Relaxed structures: TiRhPtAu

In TiRhPtAu, one Au atom in 8 was replaced by Li or Ga. All runs used one cell of 32 atoms, in which the atoms and the lattice relaxed.

TiRhPtAu (I-4m2), relaxed in PBEsol:
{"group": "I-4m2", "cell": {"a": 3.96, "c": 7.635}, "sites": [["Au", "2b", 0, 0, 0.5], ["Pt", "2d", 0, 0.5, 0.75], ["Rh", "2c", 0, 0.5, 0.25], ["Ti", "2a", 0, 0, 0]]}

TiRhPtAu (I-4m2), relaxed in r2SCAN+SOC:
{"group": "I-4m2", "cell": {"a": 3.983, "c": 7.668}, "sites": [["Au", "2b", 0, 0, 0.5], ["Pt", "2d", 0, 0.5, 0.75], ["Rh", "2c", 0, 0.5, 0.25], ["Ti", "2a", 0, 0, 0]]}

TiRhPtAu (I-4m2), relaxed in HISS:
{"group": "I-4m2", "cell": {"a": 3.984, "c": 7.562}, "sites": [["Au", "2b", 0, 0, 0.5], ["Pt", "2d", 0, 0.5, 0.75], ["Rh", "2c", 0, 0.5, 0.25], ["Ti", "2a", 0, 0, 0]]}

TiRhPtAu (I-4m2), relaxed in HSE06:
{"group": "I-4m2", "cell": {"a": 3.991, "c": 7.599}, "sites": [["Au", "2b", 0, 0, 0.5], ["Pt", "2d", 0, 0.5, 0.75], ["Rh", "2c", 0, 0.5, 0.25], ["Ti", "2a", 0, 0, 0]]}

Li substituting for Au in TiRhPtAu (I-4m2), 1 in 8, relaxed in r2SCAN:
{"group": "I-4m2", "cell": {"a": 8.009, "c": 15.077}, "sites": [["Au", "2a", 0, 0, 0], ["Au", "4f", 0, 0.5, 0.5], ["Au", "8h", 0.2493, 0.2507, 0.75], ["Li", "2b", 0, 0, 0.5], ["Pt", "8i", 0, 0.2424, 0.6197], ["Pt", "8i", 0, 0.2506, 0.1262], ["Rh", "8i", 0, 0.2456, 0.379], ["Rh", "8i", 0, 0.2525, 0.8739], ["Ti", "2c", 0, 0.5, 0.25], ["Ti", "2d", 0, 0.5, 0.75], ["Ti", "4e", 0, 0, 0.2528], ["Ti", "8g", 0.2496, 0.2496, 0]]}

Li substituting for Au in TiRhPtAu (I-4m2), 1 in 8, relaxed in PBEsol:
{"group": "I-4m2", "cell": {"a": 7.941, "c": 15.054}, "sites": [["Au", "2a", 0, 0, 0], ["Au", "4f", 0, 0.5, 0.5], ["Au", "8h", 0.2493, 0.2507, 0.75], ["Li", "2b", 0, 0, 0.5], ["Pt", "8i", 0, 0.2429, 0.6203], ["Pt", "8i", 0, 0.2504, 0.126], ["Rh", "8i", 0, 0.2462, 0.3784], ["Rh", "8i", 0, 0.2522, 0.8741], ["Ti", "2c", 0, 0.5, 0.25], ["Ti", "2d", 0, 0.5, 0.75], ["Ti", "4e", 0, 0, 0.2526], ["Ti", "8g", 0.2495, 0.2495, 0]]}

Li substituting for Au in TiRhPtAu (I-4m2), 1 in 8, relaxed in HSE06:
{"group": "I-4m2", "cell": {"a": 8.011, "c": 14.94}, "sites": [["Au", "2a", 0, 0, 0], ["Au", "4f", 0, 0.5, 0.5001], ["Au", "8h", 0.2496, 0.2504, 0.75], ["Li", "2b", 0, 0, 0.5], ["Pt", "8i", 0, 0.2426, 0.6199], ["Pt", "8i", 0, 0.2508, 0.1261], ["Rh", "8i", 0, 0.2449, 0.3796], ["Rh", "8i", 0, 0.2524, 0.8739], ["Ti", "2c", 0, 0.5, 0.25], ["Ti", "2d", 0, 0.5, 0.75], ["Ti", "4e", 0, 0, 0.2528], ["Ti", "8g", 0.2499, 0.2499, 0]]}

Ga substituting for Au in TiRhPtAu (I-4m2), 1 in 8, relaxed in r2SCAN:
{"group": "I-4m2", "cell": {"a": 8.003, "c": 15.147}, "sites": [["Au", "2a", 0, 0, 0], ["Au", "4f", 0, 0.5, 0.5002], ["Au", "8h", 0.2497, 0.2503, 0.25], ["Ga", "2b", 0, 0, 0.5], ["Pt", "8i", 0, 0.2451, 0.6211], ["Pt", "8i", 0, 0.2515, 0.126], ["Rh", "8i", 0, 0.2442, 0.3801], ["Rh", "8i", 0, 0.2514, 0.8739], ["Ti", "2c", 0, 0.5, 0.25], ["Ti", "2d", 0, 0.5, 0.75], ["Ti", "4e", 0, 0, 0.2493], ["Ti", "8g", 0.2473, 0.2473, 0]]}

Ga substituting for Au in TiRhPtAu (I-4m2), 1 in 8, relaxed in PBEsol:
{"group": "I-4m2", "cell": {"a": 7.938, "c": 15.117}, "sites": [["Au", "2a", 0, 0, 0], ["Au", "4f", 0, 0.5, 0.5001], ["Au", "8h", 0.2499, 0.2501, 0.25], ["Ga", "2b", 0, 0, 0.5], ["Pt", "8i", 0, 0.2456, 0.6215], ["Pt", "8i", 0, 0.2512, 0.1258], ["Rh", "8i", 0, 0.2448, 0.3793], ["Rh", "8i", 0, 0.2511, 0.8741], ["Ti", "2c", 0, 0.5, 0.25], ["Ti", "2d", 0, 0.5, 0.75], ["Ti", "4e", 0, 0, 0.2496], ["Ti", "8g", 0.2471, 0.2471, 0]]}

Ga substituting for Au in TiRhPtAu (I-4m2), 1 in 8, relaxed in r2SCAN+SOC:
{"group": "I-4m2", "cell": {"a": 7.988, "c": 15.16}, "sites": [["Au", "2a", 0, 0, 0], ["Au", "4f", 0, 0.5, 0.5001], ["Au", "8h", 0.2497, 0.2503, 0.25], ["Ga", "2b", 0, 0, 0.5], ["Pt", "8i", 0, 0.2455, 0.6213], ["Pt", "8i", 0, 0.2514, 0.126], ["Rh", "8i", 0, 0.2443, 0.3799], ["Rh", "8i", 0, 0.2512, 0.8739], ["Ti", "2c", 0, 0.5, 0.25], ["Ti", "2d", 0, 0.5, 0.75], ["Ti", "4e", 0, 0, 0.2496], ["Ti", "8g", 0.2472, 0.2472, 0]]}

Ga substituting for Au in TiRhPtAu (I-4m2), 1 in 8, relaxed in HISS:
{"group": "I-4m2", "cell": {"a": 7.994, "c": 14.929}, "sites": [["Au", "2a", 0, 0, 0], ["Au", "4f", 0, 0.5, 0.5002], ["Au", "8h", 0.2495, 0.2505, 0.25], ["Ga", "2b", 0, 0, 0.5], ["Pt", "8i", 0, 0.2448, 0.6209], ["Pt", "8i", 0, 0.2516, 0.1259], ["Rh", "8i", 0, 0.2435, 0.3804], ["Rh", "8i", 0, 0.2516, 0.8739], ["Ti", "2c", 0, 0.5, 0.25], ["Ti", "2d", 0, 0.5, 0.75], ["Ti", "4e", 0, 0, 0.2494], ["Ti", "8g", 0.2471, 0.2471, 0]]}

Ga substituting for Au in TiRhPtAu (I-4m2), 1 in 8, relaxed in HSE06:
{"group": "I-4m2", "cell": {"a": 8.003, "c": 15.023}, "sites": [["Au", "2a", 0, 0, 0], ["Au", "4f", 0, 0.5, 0.5002], ["Au", "8h", 0.2495, 0.2505, 0.25], ["Ga", "2b", 0, 0, 0.5], ["Pt", "8i", 0, 0.2451, 0.621], ["Pt", "8i", 0, 0.2516, 0.1259], ["Rh", "8i", 0, 0.2438, 0.3804], ["Rh", "8i", 0, 0.2514, 0.8738], ["Ti", "2c", 0, 0.5, 0.25], ["Ti", "2d", 0, 0.5, 0.75], ["Ti", "4e", 0, 0, 0.2493], ["Ti", "8g", 0.247, 0.247, 0]]}
